Magnetic moments of Tb4Fe7Sn6 (Im-3m)

The starting structure is that of Lu4Rh7Ge6 (Im-3m), with Lu replaced by Tb, Rh replaced by Fe, and Ge replaced by Sn.

VASP relaxed the atoms and the lattice in PBE, with PBE PAW potentials (Fe_pv, Sn_d, Tb_3), a 520 eV cutoff, Gaussian smearing of 0.1 eV and 4×4×4 k-points along the computed cell's own vectors. The spins are collinear and spin–orbit coupling is left out, so no moment has an orbital part. An atom's moment is the part within a sphere round it, so the atoms' moments needn't add up to the cell's. In a test, such moments on V to Ni lay typically 0.2 to 0.4 μB from measured ordered moments. In a test, a search of spin orders like the one below ended with antiparallel spins for three in four known antiferromagnets, and with parallel ones for seven in eight ferromagnets.

Computing times, on virtual CPUs of a shared server
Method | k-points | Work | Runs | Total CPU time
PBE (VASP) | 4×4×4 | 1 cell of 17 atoms, relaxed | 7 | 3.2 h
A total includes any relaxation, mostly from another method's geometry, and further runs for band edges, spin states, other properties or references, whose cells and meshes can differ.

The 4f electrons of Tb are frozen in the core, as in Tb³⁺, so no computed moment includes theirs. By Hund's rules the free ion has 9 μB, from spin and orbit together, and a crystal's field can lower that. The PBE formation energy is against the pure elements, each relaxed by the same method, and has no fitted corrections. In a test on known compounds, such values lay typically 0.05 eV per atom from measured enthalpies, and over 0.18 in one case of ten. It doesn't show whether the crystal is stable against other compounds.

The crystal is cubic (Im-3m). Its 17-atom cell in fractional coordinates:
a, b, c = 7.525, 7.525, 7.525 Å; α, β, γ = 109.47°, 109.47°, 109.47°
Fe 0.75 0.5 0.25
Fe 0.5 0.25 0.75
Fe 0.75 0.25 0.5
Fe 0.25 0.75 0.5
Fe 0.25 0.5 0.75
Fe 0.5 0.75 0.25
Fe 0 0 0
Sn 0.6815 0 0.6815
Sn 0.6815 0.6815 0
Sn 0.3185 0.3185 0
Sn 0 0.6815 0.6815
Sn 0 0.3185 0.3185
Sn 0.3185 0 0.3185
Tb 0.5 0.5 0.5
Tb 0 0.5 0
Tb 0.5 0 0
Tb 0 0 0.5

Spin moments in μB, without the 4f electrons of Tb, in the same order of atoms:
PBE: 2.01 2.01 2.01 2.01 2.01 2.01 −2.36 −0.06 −0.06 −0.06 −0.06 −0.06 −0.06 −0.22 −0.22 −0.22 −0.22

Net spin moment of the 17-atom cell, without the 4f electrons of Tb: PBE gives 8.16 μB
Formation energy: PBE gives −0.173 eV/atom
Volume: PBE gives 19.30 Å³ per atom

In PBE the state given has antiparallel spins that don't cancel, and no gap or one of under 0.1 eV. Its spins started with sizes of 3 μB on Fe. The crystal was first relaxed from a start with parallel spins, and two other patterns of signs were then tried at that geometry. The lower lay 60 meV per atom of Fe below the first state, so it was relaxed in its turn and is the one given. The first had parallel spins, with a net moment of 12.94 μB for this cell. An order that wasn't tried may lie lower. The relaxation kept the symmetry of the atoms and their starting spins. Any distortions of under 0.02 Å were then averaged out.